Relaxed structures: Rb2S

The amount of I in Rb2S was varied, by putting it in place of one S atom in cells of 48, 24 and 12 atoms. In each cell the atoms and the lattice relaxed.

Rb2S (Fm-3m), relaxed in LAK (VASP):
{"group": "Fm-3m", "cell": {"a": 7.769}, "sites": [["Rb", "8c", 0.25, 0.25, 0.25], ["S", "4a", 0, 0, 0]]}

Rb2S (Fm-3m), relaxed in LDA (SIESTA):
{"group": "Fm-3m", "cell": {"a": 7.476}, "sites": [["Rb", "8c", 0.25, 0.25, 0.25], ["S", "4a", 0, 0, 0]]}

I substituting for S in Rb2S (Fm-3m), 6.25% I, spin-polarized, relaxed in PBEsol (GPAW):
{"group": "Im-3m", "cell": {"a": 15.482}, "sites": [["I", "2a", 0, 0, 0], ["Rb", "16f", 0.136, 0.136, 0.136], ["Rb", "48k", 0.1231, 0.3758, 0.3758], ["S", "6b", 0, 0, 0.5], ["S", "24h", 0, 0.2515, 0.2515]]}

I substituting for S in Rb2S (Fm-3m), 6.25% I, spin-polarized, relaxed in LDA (SIESTA):
{"group": "Im-3m", "cell": {"a": 15.089}, "sites": [["I", "2a", 0, 0, 0], ["Rb", "16f", 0.1361, 0.1361, 0.1361], ["Rb", "48k", 0.1232, 0.3759, 0.3759], ["S", "6b", 0, 0, 0.5], ["S", "24h", 0, 0.2517, 0.2517]]}

I substituting for S in Rb2S (Fm-3m), 12.5% I, spin-polarized, relaxed in PBEsol (GPAW):
{"group": "Fm-3m", "cell": {"a": 15.636}, "sites": [["I", "4a", 0, 0, 0], ["Rb", "32f", 0.1226, 0.1226, 0.3774], ["Rb", "32f", 0.1352, 0.1352, 0.1352], ["S", "4b", 0, 0, 0.5], ["S", "24d", 0, 0.25, 0.25]]}

I substituting for S in Rb2S (Fm-3m), 12.5% I, spin-polarized, relaxed in LDA (SIESTA):
{"group": "Fm-3m", "cell": {"a": 15.226}, "sites": [["I", "4a", 0, 0, 0], ["Rb", "32f", 0.1226, 0.1226, 0.3774], ["Rb", "32f", 0.1352, 0.1352, 0.1352], ["S", "4b", 0, 0, 0.5], ["S", "24d", 0, 0.25, 0.25]]}

I substituting for S in Rb2S (Fm-3m), 25% I, spin-polarized, relaxed in PBEsol (GPAW):
{"group": "Pm-3m", "cell": {"a": 7.954}, "sites": [["I", "1a", 0, 0, 0], ["Rb", "8g", 0.2678, 0.2678, 0.2678], ["S", "3c", 0, 0.5, 0.5]]}

I substituting for S in Rb2S (Fm-3m), 25% I, spin-polarized, relaxed in PBE (Quantum ESPRESSO):
{"group": "Pm-3m", "cell": {"a": 8.142}, "sites": [["I", "1a", 0, 0, 0], ["Rb", "8g", 0.2678, 0.2678, 0.2678], ["S", "3c", 0, 0.5, 0.5]]}

I substituting for S in Rb2S (Fm-3m), 25% I, spin-polarized, relaxed in LAK (VASP):
{"group": "Pm-3m", "cell": {"a": 8.048}, "sites": [["I", "1a", 0, 0, 0], ["Rb", "8g", 0.2691, 0.2691, 0.2691], ["S", "3c", 0, 0.5, 0.5]]}

I substituting for S in Rb2S (Fm-3m), 25% I, spin-polarized, relaxed in LDA (SIESTA):
{"group": "Pm-3m", "cell": {"a": 7.739}, "sites": [["I", "1a", 0, 0, 0], ["Rb", "8g", 0.2664, 0.2664, 0.2664], ["S", "3c", 0, 0.5, 0.5]]}
